Relaxed structures: YCu2O4

In YCu2O4, one O atom in 16 was replaced by P, Cl or As. All runs used one cell of 28 atoms, in which the atoms and the lattice relaxed.

YCu2O4 (C2/c), spin-polarized, relaxed in r2SCAN:
{"group": "C2/c", "cell": {"a": 7.964, "b": 9.555, "c": 5.633, "beta": 134.98}, "sites": [["Cu", "4b", 0, 0.5, 0], ["Cu", "4d", 0.25, 0.25, 0.5], ["O", "8f", 0.1459, 0.3232, 0.6862], ["O", "8f", 0.2097, 0.0732, 0.6053], ["Y", "4e", 0, 0.125, 0.75]]}

YCu2O4 (started in C2/c), spin-polarized, relaxed in PBEsol (doubtful: it relaxed to a cell whose proportions differ from the given one's by over 8%):
{"group": "I4_1/a", "origin": 2, "cell": {"a": 5.609, "c": 9.524}, "sites": [["Cu", "8c", 0, 0, 0], ["O", "16f", 0.1466, 0.0416, 0.823], ["Y", "4b", 0, 0.25, 0.625]]}

P substituting for O in YCu2O4 (C2/c), 1 in 16, spin-polarized, relaxed in r2SCAN:
28
Lattice="2.9199 -2.8375 -4.8776 -2.7794 2.8645 -4.8106 5.835 5.8374 -0.0986" pbc="T T T"
Cu 2.989 1.508 -8.527
Cu 3.087 4.426 -8.512
O 4.748 5.006 -7.887
O 1.323 0.876 -7.686
Y 5.842 2.907 -7.349
O 3.863 1.816 -6.789
O 2.246 4.185 -6.802
Cu 4.542 5.876 -6.182
Cu 1.582 -0.142 -6.058
Cu 1.599 5.801 -6.064
Cu 4.334 0.209 -5.98
O 5.199 4.215 -5.458
O 6.673 1.712 -5.408
P 0.982 1.65 -5.097
Y 3.337 3.252 -4.972
Y 3.061 8.66 -4.916
O 1.848 -0.828 -4.36
O 1.774 4.866 -4.378
O 3.979 6.563 -4.426
O 4.14 1.109 -4.311
Cu 5.993 4.412 -3.677
O 1.55 1.835 -3.587
Cu -0.31 1.193 -3.512
O 4.25 3.848 -2.949
Y 2.944 0.178 -2.59
O 6.908 4.752 -2.007
O 4.89 6.807 -1.916
O 1.958 1.327 -0.64

P substituting for O in YCu2O4 (C2/c), 1 in 16, spin-polarized, relaxed in PBEsol (doubtful):
28
Lattice="2.9 -2.8431 -4.8669 -2.7586 2.848 -4.786 5.7648 5.7975 -0.0866" pbc="T T T"
Cu 2.949 1.484 -8.481
Cu 3.054 4.415 -8.438
O 4.726 4.948 -7.82
O 1.309 0.89 -7.684
Y 5.779 2.855 -7.299
O 3.785 1.696 -6.781
O 2.209 4.155 -6.738
Cu 1.598 -0.179 -6.075
Cu 4.514 5.828 -6.133
Cu 1.558 5.777 -6.01
Cu 4.329 0.133 -5.91
O 6.619 1.71 -5.363
O -0.784 4.092 -5.392
O 5.136 4.167 -5.419
P 0.933 1.614 -5.182
Y 3.271 3.213 -4.921
Y 3.022 8.61 -4.872
O 3.883 6.502 -4.401
O 1.832 -0.844 -4.348
O 4.104 1.169 -4.276
O 1.706 4.843 -4.323
O 1.526 1.827 -3.669
Cu 5.929 4.373 -3.654
Cu -0.305 1.168 -3.526
O 4.203 3.833 -2.921
Y 2.901 0.233 -2.603
O 6.843 4.699 -1.996
O 4.848 6.724 -1.903

P substituting for O in YCu2O4 (C2/c), 1 in 16, spin-polarized, relaxed in HSE06:
28
Lattice="2.8768 -2.8771 -4.8345 -2.8451 2.9038 -4.8316 5.795 5.8554 -0.0332" pbc="T T T"
Cu 2.89 1.482 -8.436
Cu 2.959 4.455 -8.441
O 4.58 5.003 -7.843
O 1.196 0.854 -7.617
O 2.197 4.211 -6.77
O 3.742 1.781 -6.668
Cu 4.402 5.919 -6.135
Cu 1.496 -0.211 -6.046
Cu 1.494 5.844 -6.007
Cu 4.288 0.2 -5.856
O 5.12 4.264 -5.412
O 6.54 1.718 -5.285
P 0.98 1.621 -5.142
Y 3.277 3.303 -4.901
O 1.832 -0.84 -4.354
O 3.887 6.645 -4.38
O 1.722 4.869 -4.308
O 4.122 1.113 -4.201
Cu -0.349 1.226 -3.56
O 1.5 1.798 -3.636
Cu 5.909 4.435 -3.614
O 4.159 3.879 -2.903
Y 2.881 0.165 -2.539
Y 2.856 5.765 -2.44
O 6.838 4.773 -1.939
O 4.838 6.811 -1.886
O 1.97 1.333 -0.623
Y 5.783 5.812 -0.068

Cl substituting for O in YCu2O4 (C2/c), 1 in 16, spin-polarized, relaxed in r2SCAN:
28
Lattice="2.8565 -2.8157 -4.8528 -2.8052 2.9026 -4.8735 5.7135 5.7707 -0.0817" pbc="T T T"
O 1.329 0.765 -7.875
O 4.544 4.973 -7.855
O 2.073 4.161 -6.87
O 3.716 1.776 -6.832
Cu 4.319 5.826 -6.165
Cu 1.525 -0.15 -6.15
Cu 4.279 0.141 -6.082
O 6.522 1.713 -5.38
Cl 0.811 1.791 -5.414
O -0.824 4.216 -5.393
O 4.971 4.202 -5.444
Y 3.086 3.127 -4.923
Y 2.918 8.606 -4.933
O 1.731 -0.83 -4.354
O 4.039 1.016 -4.414
O 1.67 4.918 -4.417
O 3.981 6.583 -4.427
Cu 5.712 1.507 -3.688
Cu 0.04 4.331 -3.698
Cu 5.789 4.386 -3.698
Cu -0.124 1.41 -3.477
O 4.123 3.796 -2.979
O 1.609 2.123 -2.895
Y 2.771 0.228 -2.647
Y 2.854 5.738 -2.505
O 6.641 4.598 -2
O -0.876 0.951 -1.848
Cu 4.281 2.902 -1.261

Cl substituting for O in YCu2O4 (C2/c), 1 in 16, spin-polarized, relaxed in PBEsol (doubtful: it relaxed to a cell whose proportions differ from the given one's by over 8%):
28
Lattice="2.8405 -2.7968 -4.8401 -2.7859 2.8714 -4.8517 5.6967 5.7387 -0.0764" pbc="T T T"
O 1.295 0.803 -7.838
O 4.551 4.93 -7.824
O 3.707 1.779 -6.804
O 2.06 4.116 -6.832
Cu 1.509 -0.139 -6.128
Cu 4.259 0.138 -6.067
Cu 1.486 5.755 -6.107
Cu 4.317 5.779 -6.135
O 6.515 1.707 -5.371
Cl 0.809 1.773 -5.384
O -0.82 4.156 -5.382
O 4.957 4.156 -5.417
Y 3.076 3.094 -4.903
Y 2.924 8.545 -4.904
O 4.016 1.003 -4.4
O 1.679 4.882 -4.401
O 3.98 6.537 -4.401
O 1.714 -0.836 -4.341
Cu 5.693 1.495 -3.675
Cu 0.042 4.304 -3.684
Cu 5.768 4.355 -3.68
Cu -0.11 1.395 -3.463
O 4.114 3.767 -2.96
O 1.617 2.116 -2.897
Y 2.766 0.215 -2.64
Y 2.851 5.7 -2.488
O 6.622 4.576 -1.991
O -0.872 0.947 -1.836

As substituting for O in YCu2O4 (C2/c), 1 in 16, spin-polarized, relaxed in r2SCAN:
28
Lattice="2.9041 -2.843 -4.8577 -2.7927 2.9258 -4.8406 5.7989 5.8734 -0.1146" pbc="T T T"
Cu 2.951 1.551 -8.526
Cu 3.036 4.507 -8.534
O 4.676 5.058 -7.897
O 1.308 0.853 -7.693
O 3.809 1.859 -6.778
O 2.212 4.259 -6.847
Cu 4.486 5.947 -6.196
Cu 1.589 -0.194 -6.08
Cu 1.56 5.89 -6.087
Cu 4.306 0.238 -5.999
O 5.161 4.288 -5.475
O 6.619 1.755 -5.375
As 0.913 1.722 -5.247
Y 3.306 3.322 -4.972
Y 3.017 8.74 -4.941
O 1.849 -0.828 -4.355
O 1.749 4.922 -4.395
O 3.931 6.639 -4.439
O 4.133 1.153 -4.328
Cu 5.957 4.465 -3.68
Cu -0.313 1.232 -3.51
O 1.504 1.929 -3.522
O 4.214 3.9 -2.963
Y 2.867 0.292 -2.642
Y 2.887 5.785 -2.494
O 6.9 4.77 -2.002
O 4.873 6.789 -1.932
O 1.943 1.358 -0.643

As substituting for O in YCu2O4 (C2/c), 1 in 16, spin-polarized, relaxed in PBEsol (doubtful):
28
Lattice="2.8623 -2.8898 -4.8244 -2.7888 2.9345 -4.806 5.6953 5.8734 -0.0692" pbc="T T T"
Cu 2.877 1.503 -8.421
Cu 2.932 4.535 -8.387
O 4.606 5.005 -7.755
O 1.334 0.689 -7.67
Y 5.69 2.911 -7.225
O 3.684 1.731 -6.715
O 2.075 4.275 -6.702
O 4.022 7.662 -6.744
Cu 1.639 -0.333 -6.059
Cu 4.401 5.909 -6.088
Cu 1.461 5.93 -5.981
Cu 4.261 0.167 -5.83
As 0.834 1.621 -5.5
O -0.845 4.243 -5.376
O 5.057 4.244 -5.365
O 6.524 1.747 -5.28
Y 3.158 3.319 -4.869
Y 2.929 8.726 -4.835
O 3.782 6.598 -4.373
O 1.846 -0.885 -4.29
O 1.631 5.001 -4.288
O 4.027 1.271 -4.234
O 1.436 1.991 -3.746
Cu -0.306 1.232 -3.593
Cu 5.856 4.446 -3.596
O 4.12 3.905 -2.878
Y 2.688 0.486 -2.626
O 4.873 6.712 -1.908

As substituting for O in YCu2O4 (C2/c), 1 in 16, spin-polarized, relaxed in HSE06:
28
Lattice="2.858 -2.9284 -4.8083 -2.8673 2.969 -4.8362 5.7496 5.9276 -0.0162" pbc="T T T"
Cu 2.849 1.485 -8.399
Cu 2.886 4.542 -8.384
O 4.51 5.058 -7.778
O 1.257 0.631 -7.654
Y 5.68 2.925 -7.21
O 2.11 4.314 -6.72
O 3.643 1.835 -6.604
Cu 1.529 -0.36 -6.052
Cu 4.339 5.987 -6.088
Cu 1.435 5.964 -5.961
Cu 4.22 0.249 -5.808
As 0.91 1.626 -5.401
O 5.072 4.319 -5.363
O 6.494 1.732 -5.217
Y 3.206 3.387 -4.841
Y 2.877 8.812 -4.843
O 1.84 -0.888 -4.318
O 1.674 4.988 -4.265
O 3.812 6.71 -4.35
O 4.081 1.172 -4.163
O 1.448 1.925 -3.693
Cu -0.356 1.272 -3.602
Cu 5.868 4.496 -3.558
O 4.107 3.935 -2.852
Y 2.709 0.375 -2.564
O 1.098 -1.12 -1.869
O 4.857 6.797 -1.875
O 1.943 1.423 -0.635

As substituting for O in YCu2O4 (C2/c), 1 in 16, spin-polarized, relaxed in HSE12:
28
Lattice="2.8477 -2.9258 -4.7985 -2.8662 2.9629 -4.8298 5.7387 5.9194 -0.0087" pbc="T T T"
Cu 2.837 1.479 -8.38
Cu 2.872 4.535 -8.362
O 4.489 5.052 -7.765
O 1.255 0.604 -7.647
Y 5.66 2.918 -7.192
O 2.117 4.314 -6.702
O 3.62 1.827 -6.584
Cu 4.321 5.975 -6.076
Cu 1.515 -0.366 -6.043
Cu 1.427 5.954 -5.944
Cu 4.208 0.253 -5.782
As 0.91 1.62 -5.39
O 5.062 4.316 -5.349
O 6.462 1.725 -5.199
Y 3.198 3.382 -4.824
Y 2.864 8.795 -4.832
O 1.833 -0.882 -4.315
O 1.667 4.981 -4.25
O 3.803 6.696 -4.34
O 4.073 1.167 -4.14
O 1.439 1.92 -3.693
Cu -0.364 1.278 -3.601
Cu 5.853 4.49 -3.547
O 4.098 3.926 -2.84
Y 2.697 0.374 -2.553
O 1.09 -1.12 -1.868
O 4.848 6.787 -1.867
O 1.945 1.427 -0.635
